Relaxed structures: Pd2CoNiO4

A uniaxial stress strained Pd2CoNiO4 along [001]. Positive strain is tensile. Indices refer to the conventional cell of the ordered crystal (P2/m). The atoms and the rest of the lattice relaxed, so that the only stress is the imposed one.

Pd2CoNiO4 (P2/m), -1.5% uniaxial strain along [001], spin-polarized, relaxed in PBEsol (VASP):
{"group": "P2/m", "cell": {"a": 4.922, "b": 2.845, "c": 6.032, "beta": 104.42}, "sites": [["Co", "1g", 0.5, 0, 0.5], ["Ni", "1f", 0, 0.5, 0.5], ["O", "2m", 0.1201, 0, 0.3358], ["O", "2n", 0.3912, 0.5, 0.6637], ["Pd", "1a", 0, 0, 0], ["Pd", "1e", 0.5, 0.5, 0]]}

Pd2CoNiO4 (P2/m), -3% uniaxial strain along [001], spin-polarized, relaxed in PBEsol (VASP):
{"group": "P2/m", "cell": {"a": 4.937, "b": 2.857, "c": 5.94, "beta": 103.24}, "sites": [["Co", "1g", 0.5, 0, 0.5], ["Ni", "1f", 0, 0.5, 0.5], ["O", "2m", 0.1242, 0, 0.337], ["O", "2n", 0.3878, 0.5, 0.663], ["Pd", "1a", 0, 0, 0], ["Pd", "1e", 0.5, 0.5, 0]]}

Pd2CoNiO4 (P2/m), -4.5% uniaxial strain along [001], spin-polarized, relaxed in PBEsol (VASP):
{"group": "P2/m", "cell": {"a": 4.956, "b": 2.868, "c": 5.849, "beta": 101.99}, "sites": [["Co", "1g", 0.5, 0, 0.5], ["Ni", "1f", 0, 0.5, 0.5], ["O", "2m", 0.1287, 0, 0.338], ["O", "2n", 0.3839, 0.5, 0.6624], ["Pd", "1a", 0, 0, 0], ["Pd", "1e", 0.5, 0.5, 0]]}

Pd2CoNiO4 (P2/m), -4.5% uniaxial strain along [001], other dimensions held, spin-polarized, relaxed in PBEsol (VASP):
{"group": "P2/m", "cell": {"a": 4.895, "b": 2.833, "c": 5.848, "beta": 104.84}, "sites": [["Co", "1g", 0.5, 0, 0.5], ["Ni", "1f", 0, 0.5, 0.5], ["O", "2m", 0.1207, 0, 0.3379], ["O", "2n", 0.3898, 0.5, 0.6617], ["Pd", "1a", 0, 0, 0], ["Pd", "1e", 0.5, 0.5, 0]]}
